Relaxed structures: HfZrO4

In HfZrO4, every O atom was replaced by S or Se. Each began in the structure of HfZrO4, and the atoms and the lattice relaxed within its symmetry.

HfZrO4 (R-3m), unstable to distortion according to a learned potential, relaxed in r2SCAN+rVV10 (VASP):
{"group": "R-3m", "cell": {"a": 3.574, "c": 17.502}, "sites": [["Hf", "3a", 0, 0, 0], ["O", "6c", 0, 0, 0.1241], ["O", "6c", 0, 0, 0.3741], ["Zr", "3b", 0, 0, 0.5]]}

HfZrS4 (R-3m), unstable to distortion according to a learned potential, relaxed in r2SCAN (VASP):
{"group": "R-3m", "cell": {"a": 4.698, "c": 18.239}, "sites": [["Hf", "3a", 0, 0, 0], ["S", "6c", 0, 0, 0.1385], ["S", "6c", 0, 0, 0.3589], ["Zr", "3b", 0, 0, 0.5]]}

HfZrS4 (R-3m), unstable to distortion according to a learned potential, relaxed in r2SCAN+rVV10 (VASP):
{"group": "R-3m", "cell": {"a": 4.708, "c": 17.879}, "sites": [["Hf", "3a", 0, 0, 0], ["S", "6c", 0, 0, 0.1407], ["S", "6c", 0, 0, 0.3568], ["Zr", "3b", 0, 0, 0.5]]}

HfZrSe4 (R-3m), relaxed in r2SCAN (VASP):
{"group": "R-3m", "cell": {"a": 4.994, "c": 18.563}, "sites": [["Hf", "3a", 0, 0, 0], ["Se", "6c", 0, 0, 0.1424], ["Se", "6c", 0, 0, 0.3549], ["Zr", "3b", 0, 0, 0.5]]}

HfZrSe4 (R-3m), relaxed in r2SCAN+rVV10 (VASP):
{"group": "R-3m", "cell": {"a": 4.993, "c": 18.284}, "sites": [["Hf", "3a", 0, 0, 0], ["Se", "6c", 0, 0, 0.1442], ["Se", "6c", 0, 0, 0.3532], ["Zr", "3b", 0, 0, 0.5]]}
